Cd3MnS4 (Amm2)

The starting structure is that of CdS (F-43m), with 1/4 of the Cd replaced by Mn in one ordered arrangement.

We optimised the atoms and lattice with plane-wave PBE in VASP, keeping the symmetry. We then ran PBEsol (GPAW) on the result. For comparison we relaxed it with the machine-learned potential PET-OMat-S.

Computing times, on virtual CPUs of a shared server
Method | k-points | One run
PBE (VASP) | 9×5×5 | not given
PBEsol (GPAW) | 9×5×5 | 2.2 min on 6 CPUs
PET-OMat-S | n/a | under 1 s on 1 CPU
One run is the wall time to compute the 8-atom cell from scratch, at fixed geometry with those k-points, plus any analysis of its bands, orbitals and charges, which differs between methods.

The formation energy's elemental references include antiferromagnetic fcc Mn and the S8 molecule. The spins were started parallel, and another order may lie lower.

The crystal is orthorhombic (Amm2). Its primitive cell in fractional coordinates:
a, b, c = 4.142, 7.158, 7.158 Å; α, β, γ = 70.53°, 90°, 90°
S 0.5 0.3751 0.3751
S 0 0.359 0.8807
S 0 0.8807 0.359
S 0.5 0.8848 0.8848
Mn 0 0.9992 0.9992
Cd 0.5 0.9974 0.5025
Cd 0.5 0.5025 0.9974
Cd 0 0.5013 0.5013

Mn has 4 S at 2.43 to 2.47 Å; Cd has 4 S at 2.54 to 2.58 Å.

Property | Method and value
Band gap (eV) | PBE gives 0.55, PBEsol gives 0.35
Formation energy (eV/atom) | PBE gives −0.611, PET-OMat-S gives −0.624
Spin moment per atom (μB) | PBE gives 0.63, PBEsol gives 0.62
Volume per atom (Å³) | PBE gives 25.01, PET-OMat-S gives 25.04
Bulk modulus (GPa) | PET-OMat-S gives 54
Harmonic-mean electron mass (m_e) | PBE gives 0.102
Harmonic-mean hole mass (m_e) | PBE gives 0.30

In PBE the valence edge is mainly S p and Mn d; the conduction edge is mainly Cd s and S s.

At 0 K, PET-OMat-S finds no imaginary vibration in a supercell of 16 atoms.